Relaxed structures: Cs2CuAuCl6

Films of Cs2CuAuCl6 with (100) faces were cut to different thicknesses. Each has the bulk's composition, and bare surfaces. Indices refer to the conventional cell of the ordered crystal (I4/mmm). The in-plane lattice was held at the bulk's, and all atoms relaxed.

Cs2CuAuCl6 (I4/mmm), relaxed in r2SCAN+SOC:
{"group": "I4/mmm", "cell": {"a": 7.225, "c": 10.861}, "sites": [["Au", "2b", 0, 0, 0.5], ["Cl", "4e", 0, 0, 0.199], ["Cl", "8h", 0.2303, 0.2303, 0.5], ["Cs", "4d", 0, 0.5, 0.25], ["Cu", "2a", 0, 0, 0]]}

The (100) surface of Cs2CuAuCl6 (I4/mmm), 3.6 Å film, relaxed in HSE06:
10
Lattice="11.0659 0 0 0 7.4753 0 0 0 16.3133" pbc="T T F"
Cl 0 2.105 6.541
Cl 0 5.37 6.541
Cs 2.41 0 8.157
Cs 8.656 0 8.157
Au 0 3.738 8.157
Cl 3.434 3.738 8.157
Cu 5.533 3.738 8.157
Cl 7.632 3.738 8.157
Cl 0 2.105 9.772
Cl 0 5.37 9.772

The (100) surface of Cs2CuAuCl6 (I4/mmm), 3.6 Å film, relaxed in PBEsol:
10
Lattice="10.721 0 0 0 7.1069 0 0 0 16.3133" pbc="T T F"
Cl 0 1.928 6.537
Cl 0 5.179 6.537
Cs 2.403 0 8.157
Cs 8.318 0 8.157
Au 0 3.553 8.157
Cl 3.293 3.553 8.157
Cu 5.361 3.553 8.157
Cl 7.428 3.553 8.157
Cl 0 1.928 9.776
Cl 0 5.179 9.776

The (100) surface of Cs2CuAuCl6 (I4/mmm), 3.6 Å film, relaxed in r2SCAN:
10
Lattice="10.8637 0 0 0 7.217 0 0 0 16.3133" pbc="T T F"
Cl 0 1.974 6.528
Cl 0 5.243 6.528
Cs 2.451 0 8.157
Cs 8.413 0 8.157
Au 0 3.609 8.157
Cl 3.35 3.609 8.157
Cu 5.432 3.609 8.157
Cl 7.514 3.609 8.157
Cl 0 1.974 9.785
Cl 0 5.243 9.785

The (100) surface of Cs2CuAuCl6 (I4/mmm), 3.6 Å film, relaxed in r2SCAN+SOC:
10
Lattice="10.8611 0 0 0 7.2251 0 0 0 16.3133" pbc="T T F"
Cl 0 1.979 6.529
Cl 0 5.246 6.529
Cs 2.448 0 8.157
Cs 8.413 0 8.157
Au 0 3.613 8.157
Cl 3.349 3.613 8.157
Cu 5.431 3.613 8.157
Cl 7.512 3.613 8.157
Cl 0 1.979 9.784
Cl 0 5.246 9.784

The (100) surface of Cs2CuAuCl6 (I4/mmm), 7.1 Å film, relaxed in HSE06:
20
Lattice="11.0659 0 0 0 7.4753 0 0 0 19.8655" pbc="T T F"
Cl 0 2.081 6.438
Cl 0 5.395 6.438
Au 0 3.738 8.029
Cl 3.416 3.738 8.089
Cl 7.65 3.738 8.089
Cs 2.556 0 8.197
Cs 8.51 0 8.197
Cu 5.533 3.738 8.175
Cl 0 2.128 9.689
Cl 0 5.348 9.689
Cl 5.533 1.61 10.177
Cl 5.533 5.865 10.177
Cu 0 0 11.69
Cs 2.977 3.738 11.669
Cs 8.089 3.738 11.669
Cl 2.117 0 11.777
Au 5.533 0 11.836
Cl 8.949 0 11.777
Cl 5.533 1.657 13.427
Cl 5.533 5.818 13.427

The (100) surface of Cs2CuAuCl6 (I4/mmm), 7.1 Å film, relaxed in PBEsol:
20
Lattice="10.721 0 0 0 7.1069 0 0 0 19.8655" pbc="T T F"
Cl 0 1.873 6.557
Cl 0 5.234 6.557
Cl 3.269 3.553 8.095
Cl 7.452 3.553 8.095
Cs 2.497 0 8.196
Cs 8.224 0 8.196
Au 0 3.553 8.152
Cu 5.361 3.553 8.454
Cl 0 1.93 9.85
Cl 0 5.177 9.85
Cl 5.361 1.624 10.016
Cl 5.361 5.483 10.016
Cu 0 0 11.412
Au 5.361 0 11.713
Cs 2.863 3.553 11.67
Cs 7.858 3.553 11.67
Cl 2.091 0 11.77
Cl 8.63 0 11.77
Cl 5.361 1.681 13.309
Cl 5.361 5.426 13.309

The (100) surface of Cs2CuAuCl6 (I4/mmm), 7.1 Å film, relaxed in r2SCAN:
20
Lattice="10.8637 0 0 0 7.217 0 0 0 19.8655" pbc="T T F"
Cl 0 1.921 6.522
Cl 0 5.296 6.522
Au 0 3.609 8.13
Cl 3.326 3.609 8.084
Cl 7.538 3.609 8.084
Cs 2.554 0 8.155
Cs 8.31 0 8.155
Cu 5.432 3.609 8.454
Cl 0 1.968 9.836
Cl 0 5.249 9.836
Cl 5.432 1.641 10.03
Cl 5.432 5.576 10.03
Cu 0 0 11.412
Au 5.432 0 11.736
Cs 2.878 3.609 11.711
Cs 7.985 3.609 11.711
Cl 2.106 0 11.782
Cl 8.758 0 11.782
Cl 5.432 1.688 13.344
Cl 5.432 5.529 13.344

The (100) surface of Cs2CuAuCl6 (I4/mmm), 7.1 Å film, relaxed in r2SCAN+SOC:
20
Lattice="10.8611 0 0 0 7.2251 0 0 0 19.8655" pbc="T T F"
Cl 0 1.928 6.522
Cl 0 5.297 6.522
Au 0 3.613 8.128
Cl 3.324 3.613 8.085
Cl 7.537 3.613 8.085
Cs 2.554 0 8.159
Cs 8.308 0 8.159
Cu 5.431 3.613 8.446
Cl 0 1.974 9.831
Cl 0 5.251 9.831
Cl 5.431 1.638 10.035
Cl 5.431 5.587 10.035
Cu 0 0 11.419
Au 5.431 0 11.738
Cs 2.877 3.613 11.707
Cs 7.984 3.613 11.707
Cl 2.106 0 11.781
Cl 8.755 0 11.781
Cl 5.431 1.685 13.343
Cl 5.431 5.54 13.343

The (100) surface of Cs2CuAuCl6 (I4/mmm), 10.7 Å film, relaxed in HSE06:
30
Lattice="11.0659 0 0 0 7.4753 0 0 0 23.4176" pbc="T T F"
Cl 0 2.088 6.318
Cl 0 5.387 6.318
Au 0 3.738 7.909
Cl 3.411 3.738 8.029
Cl 7.655 3.738 8.029
Cs 2.588 0 8.098
Cs 8.478 0 8.098
Cu 5.533 3.738 8.171
Cl 0 2.12 9.559
Cl 0 5.355 9.559
Cl 5.533 1.633 10.062
Cl 5.533 5.842 10.062
Cu 0 0 11.709
Cl 2.138 0 11.709
Au 5.533 0 11.709
Cl 8.928 0 11.709
Cs 2.796 3.738 11.709
Cs 8.27 3.738 11.709
Cl 5.533 1.633 13.356
Cl 5.533 5.842 13.356
Cl 0 2.12 13.859
Cl 0 5.355 13.859
Cu 5.533 3.738 15.247
Cs 2.588 0 15.319
Cs 8.478 0 15.319
Cl 3.411 3.738 15.388
Cl 7.655 3.738 15.388
Au 0 3.738 15.509
Cl 0 2.088 17.1
Cl 0 5.387 17.1

The (100) surface of Cs2CuAuCl6 (I4/mmm), 10.7 Å film, relaxed in PBEsol:
30
Lattice="10.721 0 0 0 7.1069 0 0 0 23.4176" pbc="T T F"
Cl 0 1.894 6.548
Cl 0 5.213 6.548
Cl 3.268 3.553 8.049
Cl 7.453 3.553 8.049
Au 0 3.553 8.145
Cs 2.536 0 8.18
Cs 8.185 0 8.18
Cu 5.361 3.553 8.471
Cl 0 1.925 9.813
Cl 0 5.182 9.813
Cl 5.361 1.662 10.016
Cl 5.361 5.445 10.016
Cu 0 0 11.709
Cl 2.142 0 11.709
Au 5.361 0 11.709
Cl 8.579 0 11.709
Cs 2.72 3.553 11.709
Cs 8.001 3.553 11.709
Cl 5.361 1.662 13.401
Cl 5.361 5.445 13.401
Cl 0 1.925 13.605
Cl 0 5.182 13.605
Cu 5.361 3.553 14.946
Cs 2.536 0 15.237
Cs 8.185 0 15.237
Au 0 3.553 15.273
Cl 3.268 3.553 15.368
Cl 7.453 3.553 15.368
Cl 0 1.894 16.87
Cl 0 5.213 16.87

The (100) surface of Cs2CuAuCl6 (I4/mmm), 10.7 Å film, relaxed in r2SCAN:
30
Lattice="10.8637 0 0 0 7.217 0 0 0 23.4176" pbc="T T F"
Cl 0 1.943 6.477
Cl 0 5.274 6.477
Cl 3.325 3.609 8.013
Cl 7.539 3.609 8.013
Cs 2.586 0 8.124
Cs 8.278 0 8.124
Au 0 3.609 8.085
Cu 5.432 3.609 8.456
Cl 0 1.969 9.761
Cl 0 5.248 9.761
Cl 5.432 1.683 10.006
Cl 5.432 5.534 10.006
Cu 0 0 11.709
Cl 2.156 0 11.709
Au 5.432 0 11.709
Cl 8.708 0 11.709
Cs 2.739 3.609 11.709
Cs 8.124 3.609 11.709
Cl 5.432 1.683 13.412
Cl 5.432 5.534 13.412
Cl 0 1.969 13.656
Cl 0 5.248 13.656
Cu 5.432 3.609 14.962
Cs 2.586 0 15.294
Cs 8.278 0 15.294
Au 0 3.609 15.333
Cl 3.325 3.609 15.405
Cl 7.539 3.609 15.405
Cl 0 1.943 16.94
Cl 0 5.274 16.94

The (100) surface of Cs2CuAuCl6 (I4/mmm), 10.7 Å film, relaxed in r2SCAN+SOC:
30
Lattice="10.8611 0 0 0 7.2251 0 0 0 23.4176" pbc="T T F"
Cl 0 1.949 6.474
Cl 0 5.276 6.474
Cl 3.323 3.613 8.019
Cl 7.538 3.613 8.019
Cs 2.584 0 8.126
Cs 8.277 0 8.126
Au 0 3.613 8.079
Cu 5.431 3.613 8.452
Cl 0 1.976 9.754
Cl 0 5.249 9.754
Cl 5.431 1.679 10.011
Cl 5.431 5.546 10.011
Cu 0 0 11.709
Cl 2.155 0 11.709
Au 5.431 0 11.709
Cl 8.706 0 11.709
Cs 2.737 3.613 11.709
Cs 8.124 3.613 11.709
Cl 5.431 1.679 13.407
Cl 5.431 5.546 13.407
Cl 0 1.976 13.663
Cl 0 5.249 13.663
Cu 5.431 3.613 14.965
Cs 2.584 0 15.292
Cs 8.277 0 15.292
Au 0 3.613 15.338
Cl 3.323 3.613 15.399
Cl 7.538 3.613 15.399
Cl 0 1.949 16.943
Cl 0 5.276 16.943

The (100) surface of Cs2CuAuCl6 (I4/mmm), 14.2 Å film, relaxed in HSE06:
40
Lattice="11.0659 0 0 0 7.4753 0 0 0 26.9698" pbc="T T F"
Cl 0 2.088 6.223
Cl 0 5.387 6.223
Au 0 3.738 7.814
Cl 3.412 3.738 7.944
Cl 7.654 3.738 7.944
Cs 2.575 0 8.014
Cs 8.491 0 8.014
Cu 5.533 3.738 8.085
Cl 0 2.122 9.464
Cl 0 5.354 9.464
Cl 5.533 1.627 9.953
Cl 5.533 5.848 9.953
Cl 2.141 0 11.619
Au 5.533 0 11.598
Cl 8.925 0 11.619
Cs 2.766 3.738 11.613
Cs 8.299 3.738 11.613
Cu 0 0 11.677
Cl 5.533 1.641 13.234
Cl 5.533 5.834 13.234
Cl 0 2.096 13.736
Cl 0 5.379 13.736
Cu 5.533 3.738 15.293
Cs 2.767 0 15.357
Cs 8.299 0 15.357
Au 0 3.738 15.372
Cl 3.392 3.738 15.351
Cl 7.673 3.738 15.351
Cl 0 2.111 17.017
Cl 0 5.364 17.017
Cl 5.533 1.616 17.506
Cl 5.533 5.859 17.506
Cu 0 0 18.885
Cl 2.121 0 19.026
Cl 8.945 0 19.026
Cs 2.958 3.738 18.956
Cs 8.108 3.738 18.956
Au 5.533 0 19.156
Cl 5.533 1.65 20.747
Cl 5.533 5.826 20.747

The (100) surface of Cs2CuAuCl6 (I4/mmm), 14.2 Å film, relaxed in PBEsol:
40
Lattice="10.721 0 0 0 7.1069 0 0 0 26.9698" pbc="T T F"
Cl 0 1.894 6.524
Cl 0 5.213 6.524
Au 0 3.553 8.124
Cl 3.274 3.553 8.071
Cl 7.447 3.553 8.071
Cs 2.511 0 8.176
Cs 8.21 0 8.176
Cu 5.361 3.553 8.493
Cl 0 1.925 9.79
Cl 0 5.181 9.79
Cl 5.361 1.651 10.026
Cl 5.361 5.456 10.026
Cl 2.15 0 11.677
Au 5.361 0 11.712
Cl 8.571 0 11.677
Cs 2.675 3.553 11.708
Cs 8.046 3.553 11.708
Cu 0 0 11.773
Cl 5.361 1.675 13.376
Cl 5.361 5.432 13.376
Cl 0 1.878 13.594
Cl 0 5.228 13.594
Cu 5.361 3.553 15.197
Cs 2.685 0 15.262
Cs 8.036 0 15.262
Au 0 3.553 15.258
Cl 3.211 3.553 15.293
Cl 7.51 3.553 15.293
Cl 0 1.902 16.944
Cl 0 5.204 16.944
Cl 5.361 1.628 17.18
Cl 5.361 5.479 17.18
Cu 0 0 18.477
Au 5.361 0 18.846
Cs 2.85 3.553 18.794
Cs 7.871 3.553 18.794
Cl 2.087 0 18.899
Cl 8.634 0 18.899
Cl 5.361 1.659 20.446
Cl 5.361 5.447 20.446

The (100) surface of Cs2CuAuCl6 (I4/mmm), 14.2 Å film, relaxed in r2SCAN:
40
Lattice="10.8637 0 0 0 7.217 0 0 0 26.9698" pbc="T T F"
Cl 0 1.945 6.427
Cl 0 5.272 6.427
Au 0 3.609 8.036
Cl 3.33 3.609 8.004
Cl 7.534 3.609 8.004
Cs 2.562 0 8.1
Cs 8.302 0 8.1
Cu 5.432 3.609 8.442
Cl 0 1.972 9.709
Cl 0 5.245 9.709
Cl 5.432 1.67 9.983
Cl 5.432 5.547 9.983
Cl 2.163 0 11.661
Au 5.432 0 11.679
Cl 8.7 0 11.661
Cs 2.703 3.609 11.685
Cs 8.16 3.609 11.685
Cu 0 0 11.79
Cl 5.432 1.689 13.356
Cl 5.432 5.528 13.356
Cl 0 1.919 13.614
Cl 0 5.298 13.614
Cu 5.432 3.609 15.18
Cs 2.729 0 15.284
Cs 8.135 0 15.284
Au 0 3.609 15.291
Cl 3.269 3.609 15.309
Cl 7.595 3.609 15.309
Cl 0 1.938 16.987
Cl 0 5.279 16.987
Cl 5.432 1.636 17.261
Cl 5.432 5.581 17.261
Cu 0 0 18.528
Au 5.432 0 18.934
Cs 2.87 3.609 18.87
Cs 7.994 3.609 18.87
Cl 2.102 0 18.966
Cl 8.762 0 18.966
Cl 5.432 1.664 20.543
Cl 5.432 5.553 20.543

The (100) surface of Cs2CuAuCl6 (I4/mmm), 14.2 Å film, relaxed in r2SCAN+SOC:
40
Lattice="10.8611 0 0 0 7.2251 0 0 0 26.9698" pbc="T T F"
Cl 0 1.95 6.423
Cl 0 5.275 6.423
Au 0 3.613 8.03
Cl 3.328 3.613 8.009
Cl 7.533 3.613 8.009
Cs 2.562 0 8.098
Cs 8.299 0 8.098
Cu 5.431 3.613 8.439
Cl 0 1.979 9.702
Cl 0 5.246 9.702
Cl 5.431 1.666 9.986
Cl 5.431 5.559 9.986
Cl 2.161 0 11.66
Au 5.431 0 11.678
Cl 8.7 0 11.66
Cs 2.703 3.613 11.681
Cs 8.158 3.613 11.681
Cu 0 0 11.784
Cl 5.431 1.685 13.351
Cl 5.431 5.54 13.351
Cl 0 1.928 13.619
Cl 0 5.297 13.619
Cu 5.431 3.613 15.185
Cs 2.728 0 15.288
Cs 8.133 0 15.288
Au 0 3.613 15.292
Cl 3.269 3.613 15.31
Cl 7.592 3.613 15.31
Cl 0 1.946 16.984
Cl 0 5.279 16.984
Cl 5.431 1.634 17.268
Cl 5.431 5.591 17.268
Cu 0 0 18.531
Au 5.431 0 18.94
Cs 2.868 3.613 18.872
Cs 7.993 3.613 18.872
Cl 2.102 0 18.961
Cl 8.759 0 18.961
Cl 5.431 1.662 20.547
Cl 5.431 5.563 20.547
